Crystal record: Rb2In4IClBr4 (Cmmm)

This crystal was built from KIn2ClBr2 (I4/mmm) by replacing K by Rb, then replacing 50% of the Cl by I in an ordered pattern.

How was it computed?
r2SCAN: meta-GGA DFT (our DFT code), gave the structure
HSE06: hybrid DFT (our DFT code), relaxed for itself
PBEsol: plane-wave DFT (our DFT code), relaxed for itself

Computing times, on virtual CPUs of a shared AMD EPYC server
Method | k-points | One run
r2SCAN (our DFT code) | 4×4×4 | 71 s on 1 CPU
PBEsol (our DFT code) | 4×4×4 | 39 s on 1 CPU
r2SCAN+SOC (our DFT code) | 4×4×4 | 38 s on 4 CPUs
mBEEF (VASP) | 4×4×4 | not given
r2SCAN0 (our DFT code) | 3×3×3 | 49 s on 4 CPUs
HSE06 (our DFT code) | 3×3×3 | 56 s on 2 CPUs
One run is the wall time to compute the 12-atom cell from scratch, at fixed geometry with those k-points, plus any analysis of its bands, orbitals and charges, which differs between methods. Semilocal runs correct the energies, forces and stresses of r2SCAN0 (our DFT code) and HSE06 (our DFT code) for a coarse k-mesh, and a single run's time leaves them out.

Spin-orbit coupling is left out of the properties listed below, though the crystal holds I. The formation energy's elemental references include the Br2 molecule and the I2 molecule. The HSE06 k-mesh is coarse, which can put its gap about 0.05 eV off.

Where are the atoms?
{"space_group": "Cmmm (No. 65)", "abc_angstrom": [6.804, 20.186, 6.804], "angles": [90, 90, 90], "sites": [["I", "2b", 0, 0.5, 0], ["Cl", "2d", 0, 0, 0.5], ["Rb", "2a", 0, 0, 0], ["Rb", "2c", 0, 0.5, 0.5], ["Br", "4i", 0, 0.1686, 0], ["Br", "4j", 0, 0.3262, 0.5], ["In", "4i", 0, 0.3259, 0], ["In", "4j", 0, 0.1633, 0.5]]}

What does the calculation predict?
Method | Band gap (eV) | Formation energy (eV/atom) | Volume per atom (Å³) | Harmonic-mean electron mass (m_e)
r2SCAN | 2.09 | −1.192 | 38.94 | 0.380
HSE06 | 2.56 | −1.102 | 39.98 | 0.398
PBEsol | 1.57 | −1.036 | 36.88 | 0.343

In r2SCAN the gap is nearly direct in this ordered cell; the valence edge is mainly In s and Br p; the conduction edge is mainly In p.

What is known of its stability?
At 0 K, r2SCAN finds it unstable, with imaginary vibration at the zone centre (down to 46i cm⁻¹).